Monoclinic CdSnZn2O4 from first principles

CdSnZn2O4 was built from MgSnZn2O4 (P2/m; itself made from MgZnO2 by substitution) by replacing Mg by Cd.

We optimised the atoms and lattice with plane-wave r2SCAN in VASP, keeping the symmetry. We then ran the hybrid HSE06 (VASP) on the result. For comparison we relaxed it with PBEsol (GPAW) and the machine-learned potential MACE-MPA-0.

Computing times, on virtual CPUs of a shared Intel Xeon server
Method | k-points | One run
r2SCAN (VASP) | 8×13×7 | not given
r2SCAN (GPAW) | 8×13×7 | 17 min on 8 CPUs
PBEsol (GPAW) | 8×13×7 | 4.4 min on 8 CPUs
mBJ (VASP) | 8×13×7 | not given
MS-B86bl (VASP) | 8×13×7 | not given
HSE06 (VASP) | 4×7×4 | not given
MACE-MPA-0 | n/a | under 1 s on 1 CPU
One run is the wall time to compute the 8-atom cell from scratch, at fixed geometry with those k-points, plus any analysis of its bands, orbitals and charges, which differs between methods.

A machine-learned potential finds that this structure, once disturbed, distorts and gains at least 160 meV per atom.

The crystal is monoclinic (P2/m). Its primitive cell in POSCAR format:
CdSnZn2O4
1.0
5.7273 0 0.0928
0 3.2364 0
-1.8352 0 5.2127
O Cd Zn Sn
4 1 2 1
Direct
0.2738 0 0.7443
0.7262 0 0.2557
0.3 0.5 0.2601
0.7 0.5 0.7399
0 0.5 0.5
0.5 0 0.5
0.5 0.5 0
0 0 0

Zn has 6 O at 2.10 to 2.27 Å; Cd has 6 O at 2.36 to 2.48 Å; Sn has 6 O at 2.42 to 2.46 Å.

Band gap (eV): r2SCAN gives 0.18, HSE06 gives 0.71, PBEsol gives 0.00
Formation energy (eV/atom): r2SCAN gives −1.197, PBEsol gives −1.082, MACE-MPA-0 gives −1.164
Volume per atom (Å³): r2SCAN gives 12.15, PBEsol gives 11.95, MACE-MPA-0 gives 12.58
Bulk modulus (GPa): MACE-MPA-0 gives 108

At 0 K, MACE-MPA-0 finds it unstable, with imaginary vibration at the zone centre (down to 100i cm⁻¹).